Tetragonal V4Ru4Ir5 from first principles

The starting structure is a calculated one from the Alexandria database (agm005711411).

Our DFT code relaxed the cell in r2SCAN, with our DFT code's soft PAW datasets, plane waves to 500 eV, Gaussian smearing of 0.1 eV. That geometry also served for the hybrid HSE06 (our DFT code). A copy was also relaxed with PBEsol (our DFT code) and the machine-learned potential PET-MAD-S 1.6.

Computing times, on virtual CPUs of a shared AMD EPYC server
Method | k-points | One run
r2SCAN (our DFT code) | 9×9×9 | 1.7 min on 2 CPUs
r2SCAN (VASP) | 9×9×9 | not given
PBEsol (our DFT code) | 9×9×9 | 2.3 min on 1 CPU
r2SCAN+SOC (our DFT code) | 9×9×9 | 2.3 min on 6 CPUs
HSE06 (our DFT code) | 9×9×9 | 1.7 min on 16 CPUs
HSE12s (our DFT code) | 9×9×9 | 2 min on 16 CPUs
PET-MAD-S 1.6 | n/a | under 1 s on 1 CPU
One run is the wall time to compute the 13-atom cell from scratch, at fixed geometry with those k-points, plus any analysis of its bands, orbitals and charges, which differs between methods.

HSE06 tends to make a metal's bands too wide and its moments too large, so a GGA is often nearer to measurement. The density of states is a broadened average over interpolated bands, and can be 20% or more from the value at the Fermi level itself.

Tetragonal, I4/m (No. 87), with a = 9.695 Å, c = 3.790 Å
V 8h (0.140, 0.231, 0)
Ru 8h (0.390, 0.082, 0)
Ir 2a (0, 0, 0), 8h (0.307, 0.454, 0)

Property | Method and value
Formation energy (eV/atom) | r2SCAN gives −0.351, PBEsol gives −0.312, PET-MAD-S 1.6 gives −0.370
Volume per atom (Å³) | r2SCAN gives 13.70, PBEsol gives 13.52, PET-MAD-S 1.6 gives 13.80
Bulk modulus (GPa) | PBEsol gives 313, PET-MAD-S 1.6 gives 268
Density of states within 0.4 eV of E_F (states/eV per atom) | r2SCAN gives 0.85, HSE06 gives 0.57, PBEsol gives 0.92
Shear modulus (GPa) | PBEsol gives 157, PET-MAD-S 1.6 gives 125
Debye temperature from elasticity (K) | PBEsol gives 453, PET-MAD-S 1.6 gives 406
Highest phonon at Γ (cm⁻¹) | PBEsol gives 274, PET-MAD-S 1.6 gives 298

It has no band gap in r2SCAN, and the states at the Fermi level are mainly V d, Ru d and Ir d. It has none in HSE06 or HSE12s either.

At 0 K, PBEsol finds no imaginary vibration at the zone centre.